Magnetic moments of Tb2Cr6Fe6Ni5 (R-3m)

The starting structure is that of Ce2Fe12Co5 (R-3m), with Ce replaced by Tb, the Fe on one of its sites replaced by Cr, and Co replaced by Ni.

Method
VASP relaxed the atoms and the lattice in PBE, with PBE PAW potentials (Cr_pv, Fe_pv, Ni_pv, Tb_3), a 520 eV cutoff, Gaussian smearing of 0.1 eV and 4×4×4 k-points along the computed cell's own vectors. The spins are collinear and spin–orbit coupling is left out, so no moment has an orbital part. An atom's moment is the part within a sphere round it, so the atoms' moments needn't add up to the cell's. In a test, such moments on V to Ni lay typically 0.2 to 0.4 μB from measured ordered moments. In a test, a search of spin orders like the one below ended with antiparallel spins for three in four known antiferromagnets, and with parallel ones for seven in eight ferromagnets.

Computing times, on virtual CPUs of a shared server
Method | k-points | Work | Runs | Total CPU time
PBE (VASP) | 4×4×4 | 1 cell of 19 atoms, relaxed | 5 | 3 h
A total includes any relaxation, mostly from another method's geometry, and further runs for band edges, spin states, other properties or references, whose cells and meshes can differ.

The 4f electrons of Tb are frozen in the core, as in Tb³⁺, so no computed moment includes theirs. By Hund's rules the free ion has 9 μB, from spin and orbit together, and a crystal's field can lower that. The PBE formation energy is against the pure elements, each relaxed by the same method, and has no fitted corrections. In a test on known compounds, such values lay typically 0.05 eV per atom from measured enthalpies, and over 0.18 in one case of ten.

Structure
The crystal is trigonal, R-3m (No. 166, hexagonal axes), with a = 8.396 Å, c = 12.324 Å. These and the sites are of the conventional cell, and the computed one has 19 atoms.

Element | Site | Position | Spin moment in PBE, without the 4f electrons of Tb (μB)
Cr | 18f | 0, 0.2731, 0 | −0.26
Fe | 18h | 0.0038, 0.5019, 0.1548 | 2.02
Ni | 9d | 0, 1/2, 1/2 | 0.18
Ni | 6c | 0, 0, 0.1014 | 0.24
Tb | 6c | 0, 0, 0.3415 | −0.15

Results
Net spin moment of the 19-atom cell, without the 4f electrons of Tb: PBE gives 11.03 μB
Formation energy: PBE gives 0.066 eV/atom
Volume: PBE gives 13.20 Å³ per atom

In PBE the state given has antiparallel spins that don't cancel, and no gap or one of under 0.1 eV. Its spins started with sizes of 3 μB on Cr, 3 μB on Fe and 1.5 μB on Ni. The crystal was first relaxed from a start with parallel spins, and two other patterns of signs were then tried at that geometry. The first state is the one given. The nearest other had antiparallel spins that don't cancel, with a net moment of 6.87 μB for this cell, and lay 32 meV per atom of Fe above it. An order that wasn't tried may lie lower. The relaxation kept the symmetry of the atoms and their starting spins. Any distortions of under 0.02 Å were then averaged out.

As the formation energy is positive, the crystal is unstable against its elements in this method.